Orthorhombic PdCoIr2Si8 from first principles

PdCoIr2Si8 was derived from RuCo3Si8 (Cmmm; itself made from CoSi2 by substitution) by replacing Ru by Pd, then replacing 66.7% of the Co by Ir in an ordered pattern.

Method
We optimised the atoms and lattice with plane-wave LDA, keeping the symmetry. For comparison we relaxed it with the machine-learned potential MACE-MPA-0.

Computing times, on virtual CPUs of a shared Intel Xeon (Granite Rapids) server
Method | k-points | One run
LDA | 5×5×9 | 68 s on 1 CPU
r2SCAN+rVV10 | 5×5×9 | 62 s on 1 CPU
MACE-MPA-0 | n/a | under 1 s on 1 CPU
One run is the wall time to compute the 12-atom cell from scratch, at fixed geometry with those k-points, plus any analysis of its bands, orbitals and charges, which differs between methods.

The density of states is a broadened average over interpolated bands, and can be 20% or more from the value at the Fermi level itself. The properties listed below are for a state with no moment on Co. The k-mesh alone can make changes of about 3% in the density of states, so its trend here is hardly resolved.

Properties
Method | Formation energy (eV/atom) | Volume per atom (Å³) | Bulk modulus (GPa) | Density of states within 0.4 eV of E_F (states/eV per atom)
LDA | −0.520 | 14.37 | n/a | 0.27
MACE-MPA-0 | −0.418 | 15.08 | 168 | n/a

It has no band gap in LDA.

Stability
At 0 K, MACE-MPA-0 finds no imaginary vibration in a supercell of 24 atoms. Its LDA energy of mixing from PdCo3Si8 and PdIr3Si8 in the Cmmm structure is +9 meV/atom.

Structure
The crystal is orthorhombic, Cmmm (No. 65), with a = 7.918 Å, b = 11.133 Å, c = 3.912 Å. Its sites are Si 4i (0, 0.3838, 0), 4i (0, 0.1278, 0), 8q (0.266, 0.1195, 1/2); Ir 4e (1/4, 1/4, 0); Co 2c (0, 1/2, 1/2); Pd 2d (0, 0, 1/2).